Ta5C6 (Cmmm)

This crystal was derived from Ta5B6 (Cmmm) by replacing B by C.

How was it computed?
The geometry is from r2SCAN (VASP, 520 eV cutoff) under symmetry constraints. Values from PBEsol (GPAW) and the machine-learned potential PET-MAD-S 1.6 follow a separate relaxation.

Computing times, on virtual CPUs of a shared Intel Xeon server
Method | k-points | One run
r2SCAN (VASP) | 10×10×10 | not given
PBEsol (GPAW) | 10×10×10 | 4.6 min on 8 CPUs
r2SCAN-L (VASP) | 10×10×10 | not given
PET-MAD-S 1.6 | n/a | under 1 s on 1 CPU
One run is the wall time to compute the 11-atom cell from scratch, at fixed geometry with those k-points, plus any analysis of its bands, orbitals and charges, which differs between methods.

An atom moved by 1.0 Å as the cell relaxed, so its bonds may not be those that it was built with. The cell's proportions changed by 32% as it relaxed. The formation energy's elemental references include diamond-cubic C. The density of states is a broadened average over interpolated bands, and can be 20% or more from the value at the Fermi level itself.

Where are the atoms?
{"space_group": "Cmmm (No. 65)", "abc_angstrom": [3.08, 28.499, 3.023], "angles": [90, 90, 90], "sites": [["C", "4i", 0, 0.3136, 0], ["C", "4j", 0, 0.1099, 0.5], ["C", "4j", 0, 0.4726, 0.5], ["Ta", "2a", 0, 0, 0], ["Ta", "4i", 0, 0.4106, 0], ["Ta", "4j", 0, 0.1796, 0.5]]}

What is known of its stability?
At 0 K, PET-MAD-S 1.6 finds it unstable against strain.

What does the calculation predict?
Property | r2SCAN | PBEsol | PET-MAD-S 1.6
Formation energy (eV/atom) | −0.296 | −0.205 | −0.228
Volume per atom (Å³) | 12.06 | 11.56 | 11.83
Density of states within 0.4 eV of E_F (states/eV per atom) | 0.17 | 0.18 | n/a

It has no band gap in r2SCAN, and the states at the Fermi level are mainly Ta d and C p.